Computed properties of Pb2Zn4S5Se (R3m)

This crystal was modelled from Hg2Zn4S5Se (R3m; itself made from ZnS by substitution) by replacing Hg by Pb.

How was it computed?
We optimised the atoms and lattice with plane-wave HSE06 in our DFT code, keeping the symmetry. For comparison we relaxed it with r2SCAN (our DFT code) and the machine-learned potential PET-MAD-S 1.6.

Computing times, on virtual CPUs of a shared AMD EPYC server
Method | k-points | One run
HSE06 (our DFT code) | 4×4×4 | 65 s on 4 CPUs
r2SCAN (our DFT code) | 7×7×7 | 2.6 min on 1 CPU
r2SCAN+rVV10 (our DFT code) | 7×7×7 | 1.7 min on 1 CPU
TASK (VASP) | 7×7×7 | not given
SCAN0 (VASP) | 4×4×4 | not given
PET-MAD-S 1.6 | n/a | under 1 s on 1 CPU
One run is the wall time to compute the 12-atom cell from scratch, at fixed geometry with those k-points, plus any analysis of its bands, orbitals and charges, which differs between methods. Semilocal runs correct the energies, forces and stresses of HSE06 (our DFT code) for a coarse k-mesh, and a single run's time leaves them out.

A machine-learned potential finds that this structure, once disturbed, distorts and gains at least 45 meV per atom. Spin-orbit coupling is left out of the properties listed below, though the crystal holds Pb. The formation energy's elemental references include the S8 molecule. The HSE06 k-mesh is coarse, which can put its gap about 0.05 eV off.

What does the calculation predict?
Band gap (eV): HSE06 gives 1.26, r2SCAN gives 0.67
Formation energy (eV/atom): HSE06 gives −0.700, r2SCAN gives −0.740, PET-MAD-S 1.6 gives −0.766
Volume per atom (Å³): HSE06 gives 24.79, r2SCAN gives 24.38, PET-MAD-S 1.6 gives 24.37
Harmonic-mean electron mass (m_e): r2SCAN gives 0.777

In HSE06 the gap is indirect. SCAN0 typically makes a semiconductor's gap 0.7 eV too wide. The hybrid SCAN0 in the program VASP disagrees on the band gap, giving 2.05 eV.

What is known of its stability?
At 0 K, HSE06 finds a vibration that is very soft or unstable.

Where are the atoms?
data_Pb2Zn4S5Se
_symmetry_space_group_name_H-M 'R3m'
_symmetry_Int_Tables_number 160
_cell_length_a 3.955
_cell_length_b 3.955
_cell_length_c 65.879
_cell_angle_alpha 90
_cell_angle_beta 90
_cell_angle_gamma 120
loop_
_atom_site_label
_atom_site_fract_x
_atom_site_fract_y
_atom_site_fract_z
S1 0 0 0.39
S2 0 0 0.963
S3 0 0 0.5834
S4 0 0 0.7946
S5 0 0 0.6763
Zn1 0 0 0.8314
Zn2 0 0 0.6207
Zn3 0 0 0.7133
Zn4 0 0 0.0002
Se1 0 0 0.1773
Pb1 0 0 0.4388
Pb2 0 0 0.2276